NaCaNi2F7 (Imma)

The starting structure is that of NaCaMg2F7 (Imma), with Mg replaced by Ni.

VASP relaxed the atoms and the lattice in PBE+U, with PBE PAW potentials (F, Na_pv, Ca_pv, Ni_pv), a 520 eV cutoff, Gaussian smearing of 0.05 eV, U = 6.2 eV on Ni d and 4×4×4 k-points along the computed cell's own vectors. r2SCAN was run once at that geometry, with no U, from the same starting spins. The spins are collinear and spin–orbit coupling is left out, so no moment has an orbital part. An atom's moment is the part within a sphere round it, so the atoms' moments needn't add up to the cell's. In a test, such moments on V to Ni lay typically 0.2 to 0.4 μB from measured ordered moments. In a test, a search of spin orders like the one below ended with antiparallel spins for three in four known antiferromagnets, and with parallel ones for seven in eight ferromagnets.

Computing times, on virtual CPUs of a shared Intel Xeon server
Method | k-points | Work | Runs | Total CPU time
PBE+U (VASP) | 4×4×4 | 1 cell of 22 atoms, relaxed | 6 | 5.5 h
r2SCAN (VASP) | 4×4×4 | 1 cell of 22 atoms, fixed geometry | 1 | 1.8 h
A total includes any relaxation, mostly from another method's geometry, and further runs for band edges, spin states, other properties or references, whose cells and meshes can differ.

The PBE+U formation energy is against the pure elements, each relaxed by the same method but with no U on Ni. It includes the fitted corrections of Wang et al. (2021) that the Materials Project uses: −0.462 eV for each F and −2.541 eV for each Ni. In a test on known compounds, such values lay typically 0.05 eV per atom from measured enthalpies, and over 0.18 in one case of ten. It doesn't show whether the crystal is stable against other compounds.

The crystal is orthorhombic (Imma). Its 22-atom cell in JSON:
{"lattice_angstrom": [[-3.6218, 3.7271, 5.1857], [3.6218, -3.7271, 5.1857], [3.6218, 3.7271, -5.1857]], "species": ["F", "F", "F", "F", "F", "F", "F", "F", "F", "F", "F", "F", "F", "F", "Na", "Na", "Ca", "Ca", "Ni", "Ni", "Ni", "Ni"], "fractional": [[0.8253, 0.0753, 0.75], [0.4147, 0.6647, 0.75], [0.8292, 0.6646, 0.7383], [0.4264, 0.0909, 0.7617], [0.8292, 0.0909, 0.1646], [0.4264, 0.6646, 0.3354], [0.1747, 0.9247, 0.25], [0.5853, 0.3353, 0.25], [0.1708, 0.3354, 0.2617], [0.5736, 0.9091, 0.2383], [0.1708, 0.9091, 0.8354], [0.5736, 0.3354, 0.6646], [0.8679, 0.6179, 0.25], [0.1321, 0.3821, 0.75], [0.0, 0.5, 0.0], [0.0, 0.0, 0.5], [0.0, 0.5, 0.5], [0.5, 0.5, 0.0], [0.5, 0.0, 0.0], [0.5, 0.5, 0.5], [0.5, 0.0, 0.5], [0.0, 0.0, 0.0]]}

Spin moments in μB, in the same order of atoms:
PBE+U: 0.00 0.00 −0.04 0.04 0.00 0.00 0.00 0.00 −0.04 0.04 0.00 0.00 0.00 0.00 0.00 0.00 0.00 0.00 1.84 −1.84 1.84 −1.84
r2SCAN: 0.00 0.00 −0.06 0.06 0.00 0.00 0.00 0.00 −0.06 0.06 0.00 0.00 0.00 0.00 0.00 0.00 0.00 0.00 1.76 −1.76 1.76 −1.76

Net spin moment of the 22-atom cell: PBE+U gives 0.00 μB, r2SCAN gives 0.00 μB
Formation energy: PBE+U gives −2.993 eV/atom
Volume: PBE+U gives 12.73 Å³ per atom

In PBE+U the state given has antiparallel spins that cancel, and a gap at the computed k-points. Its spins started with sizes of 3 μB on Ni. The crystal was first relaxed from a start with parallel spins, and two other patterns of signs were then tried at that geometry. The lower lay 7 meV per atom of Ni below the first state, so it was relaxed in its turn and is the one given. The first had parallel spins, with a net moment of 8.00 μB for this cell. So small a difference leaves the true order open. The relaxation kept the symmetry of the atoms and their starting spins. Any distortions of under 0.02 Å were then averaged out.